Hg2Be4SeTe5 (P3m1)

This crystal was built from Cd2Zn4SeTe5 (P3m1; itself made from ZnTe by substitution) by replacing Cd by Hg, then replacing Zn by Be.

Method
Structure relaxed by PBEsol in the program VASP. Relaxed separately: the hybrid HSE06 (VASP) and the machine-learned potential PET-OMAD-S+D3(BJ).

Computing times, on virtual CPUs of a shared AMD EPYC server
Method | k-points | One run
PBEsol (VASP) | 7×7×1 | 64 s on 1 CPU
r2SCAN (VASP) | 7×7×1 | 2.2 min on 2 CPUs
HSEsol (VASP) | 4×4×1 | 3.2 min on 4 CPUs
HSE06 (VASP) | 4×4×1 | 2.6 min on 12 CPUs
PET-OMAD-S+D3(BJ) | n/a | under 1 s on 1 CPU
One run is the wall time to compute the 12-atom cell from scratch, at fixed geometry with those k-points, plus any analysis of its bands, orbitals and charges, which differs between methods. Semilocal runs correct the energies, forces and stresses of HSE06 (VASP) for a coarse k-mesh, and a single run's time leaves them out.

A machine-learned potential finds that this structure, once disturbed, distorts and gains at least 11 meV per atom. Spin-orbit coupling is left out of the properties listed below, though the crystal holds Hg and Te. The HSE06 k-mesh is coarse, which can put its gap about 0.1 eV off.

Properties
Property | PBEsol | HSE06 | PET-OMAD-S+D3(BJ)
Band gap (eV) | 0.04 | 0.78 | n/a
Formation energy (eV/atom) | −0.228 | −0.360 | −0.181
Volume per atom (Å³) | 25.05 | 25.42 | 23.87
Bulk modulus (GPa) | 52 | n/a | n/a

The PBEsol gap is so narrow that the bands may be crossed or inverted.

Stability
At 0 K, PBEsol finds no imaginary vibration at the zone centre, though PET-OMAD-S+D3(BJ) finds a vibration that is very soft or unstable.

Structure
data_Hg2Be4SeTe5
_symmetry_space_group_name_H-M 'P3m1'
_symmetry_Int_Tables_number 156
_cell_length_a 4.1
_cell_length_b 4.1
_cell_length_c 20.646
_cell_angle_alpha 90
_cell_angle_beta 90
_cell_angle_gamma 120
loop_
_atom_site_label
_atom_site_fract_x
_atom_site_fract_y
_atom_site_fract_z
Be1 0.6667 0.3333 0.1131
Be2 0 0 0.2497
Be3 0.3333 0.6667 0.4051
Be4 0.6667 0.3333 0.5602
Se1 0 0 0.1425
Hg1 0 0 0.7292
Hg2 0.3333 0.6667 0.9291
Te1 0.3333 0.6667 0.288
Te2 0.6667 0.3333 0.4426
Te3 0 0 0.5964
Te4 0.3333 0.6667 0.7974
Te5 0.6667 0.3333 0.9967